Relaxed structures: TaHf3N4

In TaHf3N4 at 1.5 GPa, every Ta atom was replaced by V or Mo. Each began in the structure of TaHf3N4, and the atoms and the lattice relaxed at 1.5 GPa within its symmetry.

TaHf3N4 (R-3m), at 1.5 GPa, relaxed in r2SCAN:
{"group": "R-3m", "cell": {"a": 3.176, "c": 30.951}, "sites": [["Hf", "3a", 0, 0, 0], ["Hf", "6c", 0, 0, 0.2485], ["N", "6c", 0, 0, 0.1262], ["N", "6c", 0, 0, 0.376], ["Ta", "3b", 0, 0, 0.5]]}

VHf3N4 (R-3m), at 1.5 GPa, relaxed in r2SCAN:
{"group": "R-3m", "cell": {"a": 3.154, "c": 30.224}, "sites": [["Hf", "3a", 0, 0, 0], ["Hf", "6c", 0, 0, 0.2452], ["N", "6c", 0, 0, 0.1283], ["N", "6c", 0, 0, 0.3775], ["V", "3b", 0, 0, 0.5]]}

VHf3N4 (R-3m), at 1.5 GPa, relaxed in PBEsol:
{"group": "R-3m", "cell": {"a": 3.131, "c": 30.089}, "sites": [["Hf", "3a", 0, 0, 0], ["Hf", "6c", 0, 0, 0.2454], ["N", "6c", 0, 0, 0.1292], ["N", "6c", 0, 0, 0.3775], ["V", "3b", 0, 0, 0.5]]}

MoHf3N4 (R-3m), at 1.5 GPa, relaxed in r2SCAN:
{"group": "R-3m", "cell": {"a": 3.185, "c": 30.535}, "sites": [["Hf", "3a", 0, 0, 0], ["Hf", "6c", 0, 0, 0.247], ["Mo", "3b", 0, 0, 0.5], ["N", "6c", 0, 0, 0.1255], ["N", "6c", 0, 0, 0.3771]]}

MoHf3N4 (R-3m), at 1.5 GPa, relaxed in PBEsol:
{"group": "R-3m", "cell": {"a": 3.158, "c": 30.461}, "sites": [["Hf", "3a", 0, 0, 0], ["Hf", "6c", 0, 0, 0.2473], ["Mo", "3b", 0, 0, 0.5], ["N", "6c", 0, 0, 0.1264], ["N", "6c", 0, 0, 0.377]]}
